Relaxed structures: WMoO5

Biaxial strain was applied to WMoO5 in the (001) plane. Positive strain is tensile. Indices refer to the conventional cell of the ordered crystal (Amm2). The atoms and the rest of the lattice relaxed, so that the only stress is the imposed one.

WMoO5 (Amm2), relaxed in r2SCAN (VASP):
{"group": "Amm2", "cell": {"a": 3.79, "b": 3.737, "c": 13.031}, "sites": [["Mo", "2a", 0, 0, 0.6431], ["O", "2a", 0, 0, 0.1926], ["O", "2a", 0, 0, 0.4971], ["O", "2a", 0, 0, 0.8128], ["O", "2b", 0.5, 0, 0.3539], ["O", "2b", 0.5, 0, 0.6439], ["W", "2a", 0, 0, 0.3565]]}

WMoO5 (Amm2), relaxed in LDA (SIESTA):
{"group": "Amm2", "cell": {"a": 3.762, "b": 3.695, "c": 12.91}, "sites": [["Mo", "2a", 0, 0, 0.8565], ["O", "2a", 0, 0, 0.0024], ["O", "2a", 0, 0, 0.3068], ["O", "2a", 0, 0, 0.6888], ["O", "2b", 0.5, 0, 0.1463], ["O", "2b", 0.5, 0, 0.8554], ["W", "2a", 0, 0, 0.1438]]}

WMoO5 (Amm2), +1.2% biaxial strain in the (001) plane, relaxed in r2SCAN (VASP):
{"group": "Amm2", "cell": {"a": 3.835, "b": 3.781, "c": 12.946}, "sites": [["Mo", "2a", 0, 0, 0.8562], ["O", "2a", 0, 0, 0.003], ["O", "2a", 0, 0, 0.3078], ["O", "2a", 0, 0, 0.6864], ["O", "2b", 0.5, 0, 0.1468], ["O", "2b", 0.5, 0, 0.8555], ["W", "2a", 0, 0, 0.1445]]}

WMoO5 (Amm2), +1.2% biaxial strain in the (001) plane, relaxed in PBEsol (VASP):
{"group": "Amm2", "cell": {"a": 3.831, "b": 3.771, "c": 12.908}, "sites": [["Mo", "2a", 0, 0, 0.856], ["O", "2a", 0, 0, 0.0022], ["O", "2a", 0, 0, 0.3078], ["O", "2a", 0, 0, 0.6877], ["O", "2b", 0.5, 0, 0.1464], ["O", "2b", 0.5, 0, 0.8552], ["W", "2a", 0, 0, 0.1447]]}

WMoO5 (Amm2), +1.2% biaxial strain in the (001) plane, relaxed in LDA (SIESTA):
{"group": "Amm2", "cell": {"a": 3.808, "b": 3.74, "c": 12.828}, "sites": [["Mo", "2a", 0, 0, 0.6442], ["O", "2a", 0, 0, 0.1926], ["O", "2a", 0, 0, 0.4975], ["O", "2a", 0, 0, 0.8122], ["O", "2b", 0.5, 0, 0.3531], ["O", "2b", 0.5, 0, 0.6453], ["W", "2a", 0, 0, 0.3553]]}

WMoO5 (Amm2), +2.4% biaxial strain in the (001) plane, relaxed in r2SCAN (VASP):
{"group": "Amm2", "cell": {"a": 3.881, "b": 3.826, "c": 12.865}, "sites": [["Mo", "2a", 0, 0, 0.6445], ["O", "2a", 0, 0, 0.1918], ["O", "2a", 0, 0, 0.4969], ["O", "2a", 0, 0, 0.8145], ["O", "2b", 0.5, 0, 0.3526], ["O", "2b", 0.5, 0, 0.6452], ["W", "2a", 0, 0, 0.3546]]}

WMoO5 (Amm2), +2.4% biaxial strain in the (001) plane, relaxed in PBEsol (VASP):
{"group": "Amm2", "cell": {"a": 3.877, "b": 3.816, "c": 12.828}, "sites": [["Mo", "2a", 0, 0, 0.8553], ["O", "2a", 0, 0, 0.0023], ["O", "2a", 0, 0, 0.3083], ["O", "2a", 0, 0, 0.6868], ["O", "2b", 0.5, 0, 0.1471], ["O", "2b", 0.5, 0, 0.8546], ["W", "2a", 0, 0, 0.1456]]}

WMoO5 (Amm2), +2.4% biaxial strain in the (001) plane, relaxed in LDA (SIESTA):
{"group": "Amm2", "cell": {"a": 3.853, "b": 3.784, "c": 12.755}, "sites": [["Mo", "2a", 0, 0, 0.8552], ["O", "2a", 0, 0, 0.0026], ["O", "2a", 0, 0, 0.308], ["O", "2a", 0, 0, 0.687], ["O", "2b", 0.5, 0, 0.1476], ["O", "2b", 0.5, 0, 0.8541], ["W", "2a", 0, 0, 0.1456]]}

WMoO5 (Amm2), +3.6% biaxial strain in the (001) plane, relaxed in r2SCAN (VASP):
{"group": "Amm2", "cell": {"a": 3.926, "b": 3.871, "c": 12.784}, "sites": [["Mo", "2a", 0, 0, 0.8547], ["O", "2a", 0, 0, 0.0032], ["O", "2a", 0, 0, 0.3088], ["O", "2a", 0, 0, 0.6847], ["O", "2b", 0.5, 0, 0.148], ["O", "2b", 0.5, 0, 0.8542], ["W", "2a", 0, 0, 0.1463]]}

WMoO5 (Amm2), +3.6% biaxial strain in the (001) plane, relaxed in PBEsol (VASP):
{"group": "Amm2", "cell": {"a": 3.922, "b": 3.86, "c": 12.736}, "sites": [["Mo", "2a", 0, 0, 0.8544], ["O", "2a", 0, 0, 0.0023], ["O", "2a", 0, 0, 0.3094], ["O", "2a", 0, 0, 0.6855], ["O", "2b", 0.5, 0, 0.148], ["O", "2b", 0.5, 0, 0.8538], ["W", "2a", 0, 0, 0.1466]]}

WMoO5 (Amm2), +3.6% biaxial strain in the (001) plane, relaxed in LDA (SIESTA):
{"group": "Amm2", "cell": {"a": 3.898, "b": 3.828, "c": 12.669}, "sites": [["Mo", "2a", 0, 0, 0.6456], ["O", "2a", 0, 0, 0.1911], ["O", "2a", 0, 0, 0.4974], ["O", "2a", 0, 0, 0.8141], ["O", "2b", 0.5, 0, 0.3517], ["O", "2b", 0.5, 0, 0.6466], ["W", "2a", 0, 0, 0.3535]]}

WMoO5 (Amm2), +3.6% biaxial strain in the (001) plane, other dimensions held, relaxed in r2SCAN (VASP):
{"group": "Amm2", "cell": {"a": 3.926, "b": 3.871, "c": 13.03}, "sites": [["Mo", "2a", 0, 0, 0.8555], ["O", "2a", 0, 0, 0.0039], ["O", "2a", 0, 0, 0.3075], ["O", "2a", 0, 0, 0.6854], ["O", "2b", 0.5, 0, 0.1473], ["O", "2b", 0.5, 0, 0.8551], ["W", "2a", 0, 0, 0.1453]]}

WMoO5 (Amm2), +3.6% biaxial strain in the (001) plane, other dimensions held, relaxed in PBEsol (VASP):
{"group": "Amm2", "cell": {"a": 3.922, "b": 3.86, "c": 12.991}, "sites": [["Mo", "2a", 0, 0, 0.8553], ["O", "2a", 0, 0, 0.0029], ["O", "2a", 0, 0, 0.3076], ["O", "2a", 0, 0, 0.6868], ["O", "2b", 0.5, 0, 0.147], ["O", "2b", 0.5, 0, 0.8549], ["W", "2a", 0, 0, 0.1455]]}

WMoO5 (Amm2), +3.6% biaxial strain in the (001) plane, other dimensions held, relaxed in LDA (SIESTA):
{"group": "Amm2", "cell": {"a": 3.898, "b": 3.828, "c": 12.909}, "sites": [["Mo", "2a", 0, 0, 0.6448], ["O", "2a", 0, 0, 0.1927], ["O", "2a", 0, 0, 0.4969], ["O", "2a", 0, 0, 0.8129], ["O", "2b", 0.5, 0, 0.3525], ["O", "2b", 0.5, 0, 0.6456], ["W", "2a", 0, 0, 0.3545]]}
